Computed properties of LiBrF6 (R-3m)

LiBrF6 was derived from CsBrF6 (R-3m) by replacing Cs by Li.

Method
We optimised the atoms and lattice with plane-wave HSE06 in VASP, keeping the symmetry. We then ran rSCAN (Quantum ESPRESSO) on the result. For comparison we relaxed it with r2SCAN (VASP).

Computing times, on virtual CPUs of a shared Intel Xeon server
Method | k-points | One run
HSE06 (VASP) | 3×3×3 | not given
r2SCAN (VASP) | 6×6×6 | not given
rSCAN (Quantum ESPRESSO) | 6×6×6 | 6.8 min on 4 CPUs
One run is the wall time to compute the 8-atom cell from scratch, at fixed geometry with those k-points, plus any analysis of its bands, orbitals and charges, which differs between methods. Semilocal runs correct the energies, forces and stresses of HSE06 (VASP) for a coarse k-mesh, and a single run's time leaves them out.

A machine-learned potential finds that this structure, once disturbed, distorts and gains at least 167 meV per atom. The formation energy's elemental references include the Br2 molecule. The HSE06 k-mesh is coarse, which can put its gap about 0.05 eV off.

Structure
The crystal is trigonal (R-3m). Its primitive cell in fractional coordinates:
a, b, c = 5.882, 5.882, 5.882 Å; α, β, γ = 54.16°, 54.16°, 54.16°
F 0.5882 0.1037 0.5882
F 0.4118 0.8963 0.4118
F 0.5882 0.5882 0.1037
F 0.4118 0.4118 0.8963
F 0.1037 0.5882 0.5882
F 0.8963 0.4118 0.4118
Br 0.5 0.5 0.5
Li 0 0 0

Br has 6 F at 1.86 Å.

Properties
Property | HSE06 | r2SCAN | rSCAN
Band gap (eV) | 5.06 | 3.91 | 4.25
Formation energy (eV/atom) | −1.200 | −1.349 | n/a
Volume per atom (Å³) | 15.53 | 14.87 | n/a
Harmonic-mean electron mass (m_e) | n/a | 2.570 | 2.767
Harmonic-mean hole mass (m_e) | 3.83 | 3.73 | 4.17

PBEsol+D3(BJ) in the program GPAW has no result, as its dispersion term jumps near this geometry. TASK in the program VASP has no result, as it failed a test of convergence.

Stability
At 0 K, PBEsol in the program VASP finds it unstable, with imaginary vibration at the zone centre (down to 217i cm⁻¹).